Relaxed structures: Hf2Ta3C5

Films of Hf2Ta3C5 with (110) faces were cut to different thicknesses. Each has the bulk's composition, and bare surfaces. Indices refer to the conventional cell of the ordered crystal (I4/mmm). On the cubic axes of the simpler crystal in which Hf and Ta aren't told apart, (110) is of the type {100}. The in-plane lattice was held at the bulk's, and all atoms relaxed.

The (110) surface of Hf2Ta3C5 (I4/mmm), 4.5 Å film, relaxed in PBE (Quantum ESPRESSO):
20
Lattice="4.5435 0 0 -2.2717 11.3419 0 0 0 15.2718" pbc="T T F"
C 0 0 6.475
C 2.272 2.225 6.489
C 0 4.475 6.479
Hf 2.272 4.514 6.528
Hf 0 6.828 6.528
C 2.272 6.867 6.479
C 0 9.117 6.489
Ta 2.272 0 6.634
Ta 0 2.237 6.634
Ta 2.272 9.105 6.634
Ta 0 0 8.638
Ta 2.272 2.237 8.638
Ta 0 9.105 8.638
Hf 0 4.514 8.743
Hf 2.272 6.828 8.743
C 2.272 0 8.796
C 0 2.225 8.783
C 2.272 4.475 8.793
C 0 6.867 8.793
C 2.272 9.117 8.783

The (110) surface of Hf2Ta3C5 (I4/mmm), 6.8 Å film, relaxed in PBE (Quantum ESPRESSO):
30
Lattice="4.5435 0 0 -2.2717 11.3419 0 0 0 17.5436" pbc="T T F"
C 0 4.477 6.423
C 2.272 6.865 6.423
C 0 0 6.477
C 2.272 2.218 6.477
Hf 2.272 4.506 6.523
Hf 0 6.836 6.523
C 0 9.124 6.477
Ta 2.272 0 6.698
Ta 0 2.238 6.678
Ta 2.272 9.104 6.678
Ta 0 0 8.772
C 2.272 0 8.772
C 0 2.243 8.772
Ta 2.272 2.269 8.772
Hf 0 4.546 8.772
C 2.272 4.499 8.772
C 0 6.843 8.772
Hf 2.272 6.796 8.772
Ta 0 9.073 8.772
C 2.272 9.099 8.772
Ta 2.272 0 10.845
Ta 0 2.238 10.866
Ta 2.272 9.104 10.866
Hf 2.272 4.506 11.021
Hf 0 6.836 11.021
C 0 0 11.067
C 2.272 2.218 11.066
C 0 4.477 11.121
C 2.272 6.865 11.121
C 0 9.124 11.066

The (110) surface of Hf2Ta3C5 (I4/mmm), 9.1 Å film, relaxed in PBE (Quantum ESPRESSO):
40
Lattice="4.5435 0 0 -2.2717 11.3419 0 0 0 19.8154" pbc="T T F"
C 0 4.463 6.398
C 2.272 6.879 6.398
C 0 0 6.529
C 2.272 2.204 6.504
Hf 2.272 4.497 6.501
Hf 0 6.844 6.501
C 0 9.138 6.504
Ta 2.272 0 6.711
Ta 0 2.232 6.679
Ta 2.272 9.11 6.679
C 0 2.246 8.747
C 2.272 4.5 8.717
C 0 6.842 8.717
C 2.272 9.096 8.747
C 2.272 0 8.757
Ta 2.272 2.279 8.846
Hf 0 4.548 8.776
Hf 2.272 6.794 8.776
Ta 0 9.063 8.846
Ta 0 0 8.865
Ta 2.272 0 10.951
Ta 0 2.279 10.969
Hf 2.272 4.548 11.04
Hf 0 6.794 11.04
Ta 2.272 9.063 10.969
C 0 0 11.059
C 2.272 2.246 11.068
C 0 4.5 11.098
C 2.272 6.842 11.098
C 0 9.096 11.068
Ta 0 0 13.105
Ta 2.272 2.232 13.136
Ta 0 9.11 13.136
C 2.272 0 13.286
C 0 2.204 13.312
Hf 0 4.497 13.315
Hf 2.272 6.844 13.315
C 2.272 9.138 13.312
C 2.272 4.463 13.417
C 0 6.879 13.417
